Relaxed structures: TiSTe

One point defect at a time was put into TiSTe: Te-on-S antisite; Te-on-Ti antisite. The perfect cell has 27 atoms. Its lattice was held, and the atoms relaxed.

A neutral Te-on-S antisite in TiSTe (P3m1), 27-atom cell, relaxed in PBE+D3(BJ) (GPAW):
{"group": "R3m", "cell": {"a": 10.527, "c": 18.245}, "sites": [["S", "3a", 0, 0, 0.1909], ["S", "3a", 0, 0, 0.5248], ["S", "18c", 0.0033, 0.3342, 0.1922], ["Te", "3a", 0, 0, 0.8776], ["Te", "9b", 0.2199, 0.1099, 0.686], ["Te", "9b", 0.2211, 0.4422, 0.6843], ["Te", "9b", 0.2213, 0.1106, 0.3506], ["Ti", "9b", 0.1006, 0.5503, 0.4547], ["Ti", "9b", 0.1108, 0.2215, 0.1206], ["Ti", "9b", 0.1109, 0.2218, 0.4549]]}

A neutral Te-on-Ti antisite in TiSTe (P3m1), 27-atom cell, relaxed in PBE+D3(BJ) (GPAW):
{"group": "R3m", "cell": {"a": 10.527, "c": 18.245}, "sites": [["S", "9b", 0.2119, 0.4238, 0.6405], ["S", "9b", 0.2179, 0.1089, 0.6384], ["S", "9b", 0.2219, 0.4439, 0.9703], ["Te", "3a", 0, 0, 0.8918], ["Te", "9b", 0.094, 0.547, 0.4608], ["Te", "9b", 0.1102, 0.2203, 0.1287], ["Te", "9b", 0.1108, 0.5554, 0.1291], ["Ti", "3a", 0, 0, 0.2338], ["Ti", "3a", 0, 0, 0.5651], ["Ti", "18c", 0.0074, 0.3347, 0.2343]]}
